GdFe4Al (P6/mmm)

The starting structure is that of NdCo4Ga (P6/mmm), with Nd replaced by Gd, Co replaced by Fe, and Ga replaced by Al.

Method
VASP relaxed the atoms and the lattice in PBE+U, with PBE PAW potentials (Al, Fe_pv, Gd), a 520 eV cutoff, Gaussian smearing of 0.1 eV, U = 6 eV on Gd f and 4×4×7 k-points along the computed cell's own vectors. The spins are collinear and spin–orbit coupling is left out, so no moment has an orbital part. An atom's moment is the part within a sphere round it, so the atoms' moments needn't add up to the cell's. In a test, such moments on V to Ni lay typically 0.2 to 0.4 μB from measured ordered moments. In a test, a search of spin orders like the one below ended with antiparallel spins for three in four known antiferromagnets, and with parallel ones for seven in eight ferromagnets.

Computing times, on virtual CPUs of a shared Intel Xeon server
Method | k-points | Work | Runs | Total CPU time
PBE+U (VASP) | 4×4×7 | 1 cell of 18 atoms, relaxed | 3 | 10 h
A total includes any relaxation, mostly from another method's geometry, and further runs for band edges, spin states, other properties or references, whose cells and meshes can differ.

The PBE+U formation energy is against the pure elements, each relaxed by the same method, and has no fitted corrections. In a test on known compounds, such values lay typically 0.05 eV per atom from measured enthalpies, and over 0.18 in one case of ten. It doesn't show whether the crystal is stable against other compounds.

Results
Net spin moment of the 18-atom cell: PBE+U gives 0.64 μB
Formation energy: PBE+U gives −0.196 eV/atom
Volume: PBE+U gives 15.06 Å³ per atom

In PBE+U the state given has antiparallel spins that don't cancel, and no gap or one of under 0.1 eV. Its spins started with sizes of 3 μB on Fe and 7 μB on Gd. The crystal was first relaxed from a start with the spin of Gd opposed to those of the 3d metals, and one other pattern of signs was then tried at that geometry. The first state is the one given. The other had parallel spins, with a net moment of 43.33 μB for this cell, and lay 49 meV per atom of Fe or Gd above it. An order that wasn't tried may lie lower. The relaxation kept the symmetry of the atoms and their starting spins. Any distortions of under 0.02 Å were then averaged out.

Structure
The crystal is hexagonal, P6/mmm (No. 191), with a = 8.893 Å, c = 3.957 Å. These and the sites are of the conventional cell, and the computed one has 18 atoms.

Element | Site | Position | Spin moment in PBE+U (μB)
Al | 3g | 0, 1/2, 1/2 | −0.07
Fe | 6m | 0.1647, 0.3294, 1/2 | 2.00
Fe | 6j | 0, 0.3207, 0 | 2.10
Gd | 2c | 1/3, 2/3, 0 | −7.07
Gd | 1a | 0, 0, 0 | −7.06